Computed properties of Mo3Rh4Co (Cmm2)

Mo3Rh4Co was built from Mo3Ru4Co (Cmm2; itself made from Ru by substitution) by replacing Ru by Rh.

r2SCAN: meta-GGA DFT, gave the structure
PBEsol: plane-wave DFT, relaxed for itself
MACE-MPA-0: machine-learned potential, relaxed for itself

Computing times, on virtual CPUs of a shared AMD EPYC server
Method | k-points | One run
r2SCAN | 8×8×7 | 2.7 min on 1 CPU
PBEsol | 8×8×7 | 81 s on 1 CPU
r2SCAN+rVV10 | 8×8×7 | 96 s on 1 CPU
MACE-MPA-0 | n/a | under 1 s on 1 CPU
One run is the wall time to compute the 8-atom cell from scratch, at fixed geometry with those k-points, plus any analysis of its bands, orbitals and charges, which differs between methods.

The properties listed below are for a state with no moment on Co. The density of states is a broadened average over interpolated bands, and can be 20% or more from the value at the Fermi level itself.

data_Mo3Rh4Co
_symmetry_space_group_name_H-M 'Cmm2'
_symmetry_Int_Tables_number 35
_cell_length_a 5.388
_cell_length_b 7.563
_cell_length_c 5.503
_cell_angle_alpha 90
_cell_angle_beta 90
_cell_angle_gamma 90
loop_
_atom_site_label
_atom_site_fract_x
_atom_site_fract_y
_atom_site_fract_z
Co1 0 0 0.2441
Mo1 0.25 0.25 0.9962
Mo2 0 0.5 0.2796
Rh1 0.25 0.25 0.4826
Rh2 0 0.5 0.7672
Rh3 0 0 0.7515

Formation energy (eV/atom): r2SCAN gives 0.002, PBEsol gives −0.051, MACE-MPA-0 gives −0.036
Volume per atom (Å³): r2SCAN gives 14.02, PBEsol gives 13.79, MACE-MPA-0 gives 14.39
Bulk modulus (GPa): r2SCAN gives 272, PBEsol gives 281, MACE-MPA-0 gives 232
Density of states at E_F (states/eV per atom): r2SCAN gives 1.03, PBEsol gives 1.10
Shear modulus (GPa): r2SCAN gives 106, PBEsol gives 116, MACE-MPA-0 gives 102
Debye temperature from elasticity (K): r2SCAN gives 426, PBEsol gives 443, MACE-MPA-0 gives 417
Highest phonon at Γ (cm⁻¹): PBEsol gives 238, MACE-MPA-0 gives 177

It has no band gap in r2SCAN, and the states at the Fermi level are mainly Rh d, Mo d and Co d.

At 0 K, PBEsol finds no imaginary vibration at the zone centre.